Relaxed structures: Tl3In2Cl2Br3

Biaxial strain was applied to Tl3In2Cl2Br3 in the (001) plane. Positive strain is tensile. Indices refer to the conventional cell of the ordered crystal (Cm). The atoms and the rest of the lattice relaxed, so that the only stress is the imposed one.

Tl3In2Cl2Br3 (Cm), relaxed in HSE06 (our DFT code):
{"group": "Cm", "cell": {"a": 15.57, "b": 4.695, "c": 11.487, "beta": 119.49}, "sites": [["Br", "2a", 0.0019, 0, 0.501], ["Br", "2a", 0.205, 0, 0.3002], ["Br", "2a", 0.2919, 0.5, 0.6993], ["Cl", "2a", 0.0985, 0.5, 0.9034], ["Cl", "2a", 0.4015, 0, 0.0951], ["In", "2a", 0.0972, 0.5, 0.3931], ["In", "2a", 0.1987, 0, 0.8107], ["Tl", "2a", 0.0001, 0, 0.9996], ["Tl", "2a", 0.3022, 0.5, 0.1902], ["Tl", "2a", 0.403, 0, 0.6073]]}

Tl3In2Cl2Br3 (Cm), relaxed in LDA (CP2K):
{"group": "Cm", "cell": {"a": 14.893, "b": 4.5, "c": 10.906, "beta": 119.29}, "sites": [["Br", "2a", 0.2121, 0, 0.302], ["Br", "2a", 0.2932, 0.5, 0.6994], ["Br", "2a", 0.4969, 0.5, 0.4977], ["Cl", "2a", 0.097, 0.5, 0.9061], ["Cl", "2a", 0.4015, 0, 0.0952], ["In", "2a", 0.3025, 0.5, 0.186], ["In", "2a", 0.404, 0, 0.6108], ["Tl", "2a", 0.0001, 0, 0.0022], ["Tl", "2a", 0.097, 0.5, 0.3899], ["Tl", "2a", 0.1957, 0, 0.8108]]}

Tl3In2Cl2Br3 (Cm), -2.4% biaxial strain in the (001) plane, relaxed in HSE06 (our DFT code):
{"group": "Cm", "cell": {"a": 15.197, "b": 4.583, "c": 11.834, "beta": 119.92}, "sites": [["Br", "2a", 0.0017, 0, 0.5002], ["Br", "2a", 0.2051, 0, 0.3012], ["Br", "2a", 0.2918, 0.5, 0.6983], ["Cl", "2a", 0.0996, 0.5, 0.905], ["Cl", "2a", 0.3993, 0, 0.0919], ["In", "2a", 0.0974, 0.5, 0.3942], ["In", "2a", 0.1984, 0, 0.811], ["Tl", "2a", 0.3032, 0.5, 0.1914], ["Tl", "2a", 0.4036, 0, 0.6074], ["Tl", "2a", 0.5, 0.5, 0.9995]]}

Tl3In2Cl2Br3 (Cm), -2.4% biaxial strain in the (001) plane, relaxed in PBEsol (our DFT code):
{"group": "Cm", "cell": {"a": 14.758, "b": 4.451, "c": 11.562, "beta": 120.35}, "sites": [["Br", "2a", 0.2101, 0, 0.3029], ["Br", "2a", 0.2942, 0.5, 0.6983], ["Br", "2a", 0.4975, 0.5, 0.4987], ["Cl", "2a", 0.0993, 0.5, 0.9073], ["Cl", "2a", 0.4001, 0, 0.0947], ["In", "2a", 0.3024, 0.5, 0.1886], ["In", "2a", 0.4041, 0, 0.6089], ["Tl", "2a", 0.0005, 0, 0.0018], ["Tl", "2a", 0.0962, 0.5, 0.3913], ["Tl", "2a", 0.1955, 0, 0.8075]]}

Tl3In2Cl2Br3 (Cm), -2.4% biaxial strain in the (001) plane, relaxed in r2SCAN (our DFT code):
{"group": "Cm", "cell": {"a": 15.037, "b": 4.537, "c": 11.779, "beta": 120.34}, "sites": [["Br", "2a", 0.0019, 0, 0.5002], ["Br", "2a", 0.2069, 0, 0.3023], ["Br", "2a", 0.2896, 0.5, 0.6966], ["Cl", "2a", 0.0998, 0.5, 0.9074], ["Cl", "2a", 0.398, 0, 0.0884], ["In", "2a", 0.0966, 0.5, 0.3925], ["In", "2a", 0.1977, 0, 0.812], ["Tl", "2a", 0.3045, 0.5, 0.1914], ["Tl", "2a", 0.405, 0, 0.6097], ["Tl", "2a", 0.5, 0.5, 0.9994]]}

Tl3In2Cl2Br3 (Cm), -2.4% biaxial strain in the (001) plane, relaxed in LDA (CP2K):
{"group": "Cm", "cell": {"a": 14.541, "b": 4.391, "c": 11.409, "beta": 120.49}, "sites": [["Br", "2a", 0.0032, 0, 0.5019], ["Br", "2a", 0.2066, 0, 0.3022], ["Br", "2a", 0.288, 0.5, 0.6964], ["Cl", "2a", 0.1002, 0.5, 0.9062], ["Cl", "2a", 0.401, 0, 0.092], ["In", "2a", 0.0949, 0.5, 0.3893], ["In", "2a", 0.1971, 0, 0.8121], ["Tl", "2a", 0.3053, 0.5, 0.192], ["Tl", "2a", 0.4042, 0, 0.6102], ["Tl", "2a", 0.4996, 0.5, 0.9977]]}

Tl3In2Cl2Br3 (Cm), -1.2% biaxial strain in the (001) plane, relaxed in HSE06 (our DFT code):
{"group": "Cm", "cell": {"a": 15.384, "b": 4.639, "c": 11.656, "beta": 119.67}, "sites": [["Br", "2a", 0.0019, 0, 0.5007], ["Br", "2a", 0.205, 0, 0.3007], ["Br", "2a", 0.2918, 0.5, 0.6989], ["Cl", "2a", 0.099, 0.5, 0.904], ["Cl", "2a", 0.4007, 0, 0.094], ["In", "2a", 0.0973, 0.5, 0.3935], ["In", "2a", 0.1984, 0, 0.8107], ["Tl", "2a", 0.3027, 0.5, 0.1909], ["Tl", "2a", 0.4031, 0, 0.6072], ["Tl", "2a", 0.5, 0.5, 0.9994]]}

Tl3In2Cl2Br3 (Cm), -1.2% biaxial strain in the (001) plane, relaxed in PBEsol (our DFT code):
{"group": "Cm", "cell": {"a": 14.936, "b": 4.506, "c": 11.341, "beta": 119.87}, "sites": [["Br", "2a", 0.0024, 0, 0.5014], ["Br", "2a", 0.2059, 0, 0.3012], ["Br", "2a", 0.29, 0.5, 0.698], ["Cl", "2a", 0.0991, 0.5, 0.9045], ["Cl", "2a", 0.4017, 0, 0.0939], ["In", "2a", 0.0962, 0.5, 0.3911], ["In", "2a", 0.1978, 0, 0.8118], ["Tl", "2a", 0.3038, 0.5, 0.1913], ["Tl", "2a", 0.4032, 0, 0.6086], ["Tl", "2a", 0.4998, 0.5, 0.9984]]}

Tl3In2Cl2Br3 (Cm), -1.2% biaxial strain in the (001) plane, relaxed in r2SCAN (our DFT code):
{"group": "Cm", "cell": {"a": 15.218, "b": 4.593, "c": 11.542, "beta": 119.84}, "sites": [["Br", "2a", 0.0021, 0, 0.5011], ["Br", "2a", 0.2069, 0, 0.3013], ["Br", "2a", 0.2895, 0.5, 0.6977], ["Cl", "2a", 0.0986, 0.5, 0.9059], ["Cl", "2a", 0.4007, 0, 0.0919], ["In", "2a", 0.0966, 0.5, 0.3915], ["In", "2a", 0.1977, 0, 0.8121], ["Tl", "2a", 0, 0, 0.9993], ["Tl", "2a", 0.304, 0.5, 0.19], ["Tl", "2a", 0.4039, 0, 0.6093]]}

Tl3In2Cl2Br3 (Cm), -1.2% biaxial strain in the (001) plane, relaxed in LDA (CP2K):
{"group": "Cm", "cell": {"a": 14.715, "b": 4.445, "c": 11.163, "beta": 119.89}, "sites": [["Br", "2a", 0.212, 0, 0.3029], ["Br", "2a", 0.2933, 0.5, 0.6985], ["Br", "2a", 0.4969, 0.5, 0.4979], ["Cl", "2a", 0.098, 0.5, 0.907], ["Cl", "2a", 0.4007, 0, 0.0945], ["In", "2a", 0.3026, 0.5, 0.1871], ["In", "2a", 0.4045, 0, 0.6106], ["Tl", "2a", 0.0003, 0, 0.0022], ["Tl", "2a", 0.0964, 0.5, 0.3899], ["Tl", "2a", 0.1953, 0, 0.8093]]}

Tl3In2Cl2Br3 (Cm), +1.2% biaxial strain in the (001) plane, relaxed in HSE06 (our DFT code):
{"group": "Cm", "cell": {"a": 15.756, "b": 4.752, "c": 11.328, "beta": 119.39}, "sites": [["Br", "2a", 0.002, 0, 0.5013], ["Br", "2a", 0.2051, 0, 0.2998], ["Br", "2a", 0.2919, 0.5, 0.6998], ["Cl", "2a", 0.098, 0.5, 0.9031], ["Cl", "2a", 0.4021, 0, 0.0961], ["In", "2a", 0.0969, 0.5, 0.3926], ["In", "2a", 0.1991, 0, 0.8108], ["Tl", "2a", 0.0003, 0, 0.9997], ["Tl", "2a", 0.3017, 0.5, 0.1895], ["Tl", "2a", 0.403, 0, 0.6074]]}

Tl3In2Cl2Br3 (Cm), +1.2% biaxial strain in the (001) plane, relaxed in PBEsol (our DFT code):
{"group": "Cm", "cell": {"a": 15.299, "b": 4.616, "c": 10.88, "beta": 118.97}, "sites": [["Br", "2a", 0.0024, 0, 0.5018], ["Br", "2a", 0.2062, 0, 0.2997], ["Br", "2a", 0.29, 0.5, 0.6995], ["Cl", "2a", 0.0978, 0.5, 0.9034], ["Cl", "2a", 0.4033, 0, 0.0956], ["In", "2a", 0.0966, 0.5, 0.3905], ["In", "2a", 0.1982, 0, 0.8132], ["Tl", "2a", 0.0002, 0, 0.9987], ["Tl", "2a", 0.303, 0.5, 0.1888], ["Tl", "2a", 0.4025, 0, 0.6087]]}

Tl3In2Cl2Br3 (Cm), +1.2% biaxial strain in the (001) plane, relaxed in r2SCAN (our DFT code):
{"group": "Cm", "cell": {"a": 15.588, "b": 4.705, "c": 11.046, "beta": 118.88}, "sites": [["Br", "2a", 0.2109, 0, 0.3001], ["Br", "2a", 0.2926, 0.5, 0.7008], ["Br", "2a", 0.4978, 0.5, 0.4979], ["Cl", "2a", 0.0964, 0.5, 0.9048], ["Cl", "2a", 0.4032, 0, 0.0959], ["In", "2a", 0.3023, 0.5, 0.1868], ["In", "2a", 0.4031, 0, 0.6096], ["Tl", "2a", 0.0974, 0.5, 0.3906], ["Tl", "2a", 0.1968, 0, 0.8131], ["Tl", "2a", 0.4995, 0.5, 0.0005]]}

Tl3In2Cl2Br3 (Cm), +1.2% biaxial strain in the (001) plane, relaxed in LDA (CP2K):
{"group": "Cm", "cell": {"a": 15.075, "b": 4.553, "c": 10.634, "beta": 118.7}, "sites": [["Br", "2a", 0.003, 0, 0.5025], ["Br", "2a", 0.2071, 0, 0.2995], ["Br", "2a", 0.2878, 0.5, 0.6992], ["Cl", "2a", 0.0977, 0.5, 0.9042], ["Cl", "2a", 0.404, 0, 0.0947], ["In", "2a", 0.0964, 0.5, 0.3888], ["In", "2a", 0.1976, 0, 0.8154], ["Tl", "2a", 0, 0, 0.9979], ["Tl", "2a", 0.304, 0.5, 0.1875], ["Tl", "2a", 0.4024, 0, 0.6103]]}

Tl3In2Cl2Br3 (Cm), +2.4% biaxial strain in the (001) plane, relaxed in HSE06 (our DFT code):
{"group": "Cm", "cell": {"a": 15.94, "b": 4.808, "c": 11.18, "beta": 119.37}, "sites": [["Br", "2a", 0.002, 0, 0.5016], ["Br", "2a", 0.2052, 0, 0.2993], ["Br", "2a", 0.2918, 0.5, 0.7003], ["Cl", "2a", 0.0975, 0.5, 0.9029], ["Cl", "2a", 0.4027, 0, 0.0969], ["In", "2a", 0.0965, 0.5, 0.392], ["In", "2a", 0.1995, 0, 0.8107], ["Tl", "2a", 0.0006, 0, 0.9999], ["Tl", "2a", 0.3011, 0.5, 0.1888], ["Tl", "2a", 0.4031, 0, 0.6076]]}

Tl3In2Cl2Br3 (Cm), +2.4% biaxial strain in the (001) plane, relaxed in PBEsol (our DFT code):
{"group": "Cm", "cell": {"a": 15.484, "b": 4.67, "c": 10.634, "beta": 118.54}, "sites": [["Br", "2a", 0.0024, 0, 0.502], ["Br", "2a", 0.2064, 0, 0.2989], ["Br", "2a", 0.2899, 0.5, 0.7005], ["Cl", "2a", 0.0972, 0.5, 0.903], ["Cl", "2a", 0.4041, 0, 0.0963], ["In", "2a", 0.0967, 0.5, 0.3901], ["In", "2a", 0.1982, 0, 0.8141], ["Tl", "2a", 0.0004, 0, 0.9989], ["Tl", "2a", 0.3026, 0.5, 0.1873], ["Tl", "2a", 0.4022, 0, 0.609]]}

Tl3In2Cl2Br3 (Cm), +2.4% biaxial strain in the (001) plane, relaxed in r2SCAN (our DFT code):
{"group": "Cm", "cell": {"a": 15.779, "b": 4.761, "c": 10.78, "beta": 118.42}, "sites": [["Br", "2a", 0.0023, 0, 0.5026], ["Br", "2a", 0.2078, 0, 0.2979], ["Br", "2a", 0.2888, 0.5, 0.7014], ["Cl", "2a", 0.096, 0.5, 0.9034], ["Cl", "2a", 0.4051, 0, 0.0967], ["In", "2a", 0.0969, 0.5, 0.3897], ["In", "2a", 0.1974, 0, 0.814], ["Tl", "2a", 0.0008, 0, 0.9996], ["Tl", "2a", 0.3029, 0.5, 0.1849], ["Tl", "2a", 0.4019, 0, 0.6097]]}

Tl3In2Cl2Br3 (Cm), +2.4% biaxial strain in the (001) plane, relaxed in LDA (CP2K):
{"group": "Cm", "cell": {"a": 15.26, "b": 4.607, "c": 10.33, "beta": 118.07}, "sites": [["Br", "2a", 0.003, 0, 0.5029], ["Br", "2a", 0.2074, 0, 0.298], ["Br", "2a", 0.2875, 0.5, 0.7008], ["Cl", "2a", 0.0969, 0.5, 0.9036], ["Cl", "2a", 0.4051, 0, 0.0954], ["In", "2a", 0.0967, 0.5, 0.3882], ["In", "2a", 0.1975, 0, 0.8174], ["Tl", "2a", 0.0003, 0, 0.9979], ["Tl", "2a", 0.3039, 0.5, 0.1851], ["Tl", "2a", 0.4017, 0, 0.6108]]}

Tl3In2Cl2Br3 (Cm), +2.4% biaxial strain in the (001) plane, other dimensions held, relaxed in HSE06 (our DFT code):
{"group": "Cm", "cell": {"a": 15.944, "b": 4.808, "c": 11.555, "beta": 120.08}, "sites": [["Br", "2a", 0.2073, 0, 0.3003], ["Br", "2a", 0.2958, 0.5, 0.7002], ["Br", "2a", 0.4981, 0.5, 0.4989], ["Cl", "2a", 0.0994, 0.5, 0.9048], ["Cl", "2a", 0.402, 0, 0.0962], ["In", "2a", 0.2989, 0.5, 0.1894], ["In", "2a", 0.4036, 0, 0.6068], ["Tl", "2a", 0.0958, 0.5, 0.3929], ["Tl", "2a", 0.1998, 0, 0.8104], ["Tl", "2a", 0.4993, 0.5, 0.0001]]}

Tl3In2Cl2Br3 (Cm), +2.4% biaxial strain in the (001) plane, other dimensions held, relaxed in PBEsol (our DFT code):
{"group": "Cm", "cell": {"a": 15.479, "b": 4.67, "c": 11.179, "beta": 120.0}, "sites": [["Br", "2a", 0.0022, 0, 0.5016], ["Br", "2a", 0.2053, 0, 0.2999], ["Br", "2a", 0.2911, 0.5, 0.6992], ["Cl", "2a", 0.0982, 0.5, 0.9036], ["Cl", "2a", 0.4022, 0, 0.0955], ["In", "2a", 0.0963, 0.5, 0.3914], ["In", "2a", 0.1993, 0, 0.812], ["Tl", "2a", 0.0002, 0, 0.999], ["Tl", "2a", 0.3019, 0.5, 0.1897], ["Tl", "2a", 0.4033, 0, 0.608]]}

Tl3In2Cl2Br3 (Cm), +2.4% biaxial strain in the (001) plane, other dimensions held, relaxed in r2SCAN (our DFT code):
{"group": "Cm", "cell": {"a": 15.771, "b": 4.761, "c": 11.366, "beta": 119.95}, "sites": [["Br", "2a", 0.2098, 0, 0.3006], ["Br", "2a", 0.2935, 0.5, 0.7005], ["Br", "2a", 0.498, 0.5, 0.4983], ["Cl", "2a", 0.0982, 0.5, 0.9057], ["Cl", "2a", 0.403, 0, 0.0951], ["In", "2a", 0.3006, 0.5, 0.1877], ["In", "2a", 0.4034, 0, 0.6085], ["Tl", "2a", 0.0963, 0.5, 0.3913], ["Tl", "2a", 0.198, 0, 0.8122], ["Tl", "2a", 0.4993, 0.5, 0.0001]]}

Tl3In2Cl2Br3 (Cm), +2.4% biaxial strain in the (001) plane, other dimensions held, relaxed in LDA (CP2K):
{"group": "Cm", "cell": {"a": 15.251, "b": 4.607, "c": 10.97, "beta": 119.88}, "sites": [["Br", "2a", 0.0028, 0, 0.5022], ["Br", "2a", 0.2063, 0, 0.2997], ["Br", "2a", 0.2893, 0.5, 0.699], ["Cl", "2a", 0.098, 0.5, 0.9044], ["Cl", "2a", 0.4028, 0, 0.0948], ["In", "2a", 0.0962, 0.5, 0.3899], ["In", "2a", 0.1985, 0, 0.8136], ["Tl", "2a", 0.0001, 0, 0.9985], ["Tl", "2a", 0.3031, 0.5, 0.1886], ["Tl", "2a", 0.4031, 0, 0.6093]]}
